Tetragonal VSiO4 from first principles

This crystal was modelled from SiO2 (P42/mnm) by replacing 50% of the Si by Ge in an ordered pattern, then replacing Ge by V.

How was it computed?
Our DFT code relaxed the cell in PBEsol, with our DFT code's soft PAW datasets, plane waves to 420 eV, Gaussian smearing of 0.1 eV. That geometry also served for the hybrid HSE06+D3(BJ)-ATM (our DFT code). A copy was also relaxed with the machine-learned potential MACE-MPA-0.

Computing times, on virtual CPUs of a shared Intel Xeon (Granite Rapids) server
Method | k-points | One run
PBEsol (our DFT code) | 7×7×7 | 2.2 min on 1 CPU
r2SCAN+rVV10 (VASP) | 7×7×7 | not given
HSE06+D3(BJ)-ATM (our DFT code) | 4×4×4 | 2.4 min on 2 CPUs
MACE-MPA-0 | n/a | under 1 s on 1 CPU
One run is the wall time to compute the 12-atom cell from scratch, at fixed geometry with those k-points, plus any analysis of its bands, orbitals and charges, which differs between methods.

Bulk VSiO4 was computed with parallel spins. At its relaxed geometry under PBEsol, the lower of two antiparallel starts ends within 15 meV per magnetic atom, so the true order is left open.

Where are the atoms?
The crystal is tetragonal (I41md). Its primitive cell in POSCAR format:
VSiO4
1.0
-2.8653 0 4.2754
-2.8653 4.2754 0
-2.8653 0 -4.2754
O V Si
8 2 2
Direct
0.9759 0.6979 0.278
0.518 0.6955 0.8225
0.9238 0.8021 0.7259
0.4635 0.8045 0.268
0.9759 0.3021 0.6738
0.518 0.3045 0.2135
0.528 0.1979 0.7259
0.0725 0.1955 0.268
0.259 0.5 0.759
0.009 0 0.009
0.7532 0.5 0.2532
0.5032 0 0.5032

What is known of its stability?
At 0 K, PBEsol finds no imaginary vibration at the zone centre.

What does the calculation predict?
Property | Method and value
Band gap (eV) | PBEsol gives 0.33, HSE06+D3(BJ)-ATM gives 2.88
Formation energy (eV/atom) | PBEsol gives −2.555
Spin moment per atom (μB) | PBEsol gives 0.17, HSE06+D3(BJ)-ATM gives 0.17
Volume per atom (Å³) | PBEsol gives 8.73, MACE-MPA-0 gives 9.13

In PBEsol the valence edge is mainly V d; the conduction edge is mainly V d.